Relaxed structures: Ga8Se5S3

Sheets with different numbers of (100) layers were taken from layered Ga8Se5S3, stacked as in the bulk. Indices refer to the conventional cell of the ordered crystal (Cm). On the hexagonal axes of the simpler crystal in which S and Se aren't told apart, (100) is of the type {0001}. Each sheet stands free in vacuum, and its atoms and in-plane lattice relaxed.

Ga8Se5S3 (Cm), relaxed in PBE+D3(BJ) (GPAW):
{"group": "Cm", "cell": {"a": 15.879, "b": 3.718, "c": 12.858, "beta": 97.91}, "sites": [["Ga", "2a", 0.0775, 0, 0.5154], ["Ga", "2a", 0.0786, 0.5, 0.762], ["Ga", "2a", 0.0796, 0, 0.0165], ["Ga", "2a", 0.0798, 0.5, 0.2597], ["Ga", "2a", 0.4218, 0.5, 0.4864], ["Ga", "2a", 0.4226, 0, 0.7376], ["Ga", "2a", 0.4235, 0, 0.2324], ["Ga", "2a", 0.4238, 0.5, 0.991], ["S", "2a", 0.1453, 0, 0.6913], ["S", "2a", 0.1483, 0, 0.1917], ["S", "2a", 0.355, 0.5, 0.1422], ["Se", "2a", 0.1539, 0.5, 0.4428], ["Se", "2a", 0.1556, 0.5, 0.9434], ["Se", "2a", 0.3448, 0.5, 0.6411], ["Se", "2a", 0.3466, 0, 0.3867], ["Se", "2a", 0.3472, 0, 0.8937]]}

A sheet of Ga8Se5S3 (Cm), 1 layer, relaxed in PBE+D3(BJ) (GPAW):
16
Lattice="12.8428 0 0 0 3.7155 0 0 0 17.8881" pbc="T T F"
Se 4.281 0 6.492
Se 1.02 1.858 6.514
Se 7.541 1.858 6.503
S 10.701 0 6.681
Ga 6.439 0 7.707
Ga 12.803 0 7.748
Ga 3.192 1.858 7.706
Ga 9.676 1.858 7.746
Ga 6.404 0 10.162
Ga 12.816 0 10.202
Ga 3.224 1.858 10.163
Ga 9.663 1.858 10.203
S 4.281 0 11.209
S 10.702 0 11.267
Se 1.077 1.858 11.41
Se 7.483 1.858 11.392

A sheet of Ga8Se5S3 (Cm), 2 layers, relaxed in PBE+D3(BJ) (GPAW):
32
Lattice="12.8494 0 0 0 3.7166 0 0 0 25.7519" pbc="T T F"
Se 4.279 0 6.477
Se 1.022 1.858 6.505
Se 7.548 1.858 6.499
S 10.704 0 6.663
Ga 6.436 0 7.692
Ga 12.804 0 7.731
Ga 3.196 1.858 7.696
Ga 9.687 1.858 7.737
Ga 6.398 0 10.143
Ga 12.816 0 10.183
Ga 3.225 1.858 10.153
Ga 9.68 1.858 10.194
S 4.281 0 11.201
S 10.712 0 11.264
Se 1.071 1.858 11.382
Se 7.488 1.858 11.357
Se 2.123 0 14.408
Se 8.635 0 14.393
Se 5.368 1.858 14.378
S 11.801 1.858 14.538
Ga 4.293 0 15.598
Ga 10.781 0 15.609
Ga 1.047 1.858 15.623
Ga 7.527 1.858 15.589
Ga 7.496 1.858 18.042
Ga 4.322 0 18.052
Ga 10.765 0 18.067
Ga 1.061 1.858 18.076
S 5.378 1.858 19.1
S 11.796 1.858 19.139
Se 2.165 0 19.283
Se 8.586 0 19.26
